Relaxed structures: Co2P

A uniaxial stress strained Co2P along [001]. Positive strain is tensile. The atoms and the rest of the lattice relaxed, so that the only stress is the imposed one.

Co2P (Pnma), relaxed in PBEsol (VASP):
{"group": "Pnma", "cell": {"a": 5.411, "b": 3.469, "c": 6.532}, "sites": [["Co", "4c", 0.0327, 0.75, 0.6704], ["Co", "4c", 0.1457, 0.75, 0.0646], ["P", "4c", 0.2494, 0.75, 0.3787]]}

Co2P (Pnma), -0.75% uniaxial strain along [001], relaxed in PBEsol (VASP):
{"group": "Pnma", "cell": {"a": 5.433, "b": 3.476, "c": 6.483}, "sites": [["Co", "4c", 0.0325, 0.75, 0.6695], ["Co", "4c", 0.1453, 0.75, 0.0641], ["P", "4c", 0.2495, 0.25, 0.8787]]}

Co2P (Pnma), -1.5% uniaxial strain along [001], relaxed in PBEsol (VASP):
{"group": "Pnma", "cell": {"a": 5.455, "b": 3.483, "c": 6.434}, "sites": [["Co", "4c", 0.0324, 0.75, 0.6688], ["Co", "4c", 0.145, 0.75, 0.0636], ["P", "4c", 0.2485, 0.25, 0.8787]]}

Co2P (Pnma), -2.25% uniaxial strain along [001], relaxed in PBEsol (VASP):
{"group": "Pnma", "cell": {"a": 5.476, "b": 3.49, "c": 6.385}, "sites": [["Co", "4c", 0.0322, 0.75, 0.6682], ["Co", "4c", 0.1446, 0.75, 0.063], ["P", "4c", 0.2474, 0.25, 0.8788]]}

Co2P (Pnma), -2.25% uniaxial strain along [001], other dimensions held, relaxed in PBEsol (VASP):
{"group": "Pnma", "cell": {"a": 5.411, "b": 3.469, "c": 6.385}, "sites": [["Co", "4c", 0.0325, 0.75, 0.67], ["Co", "4c", 0.1455, 0.75, 0.0631], ["P", "4c", 0.249, 0.25, 0.8787]]}
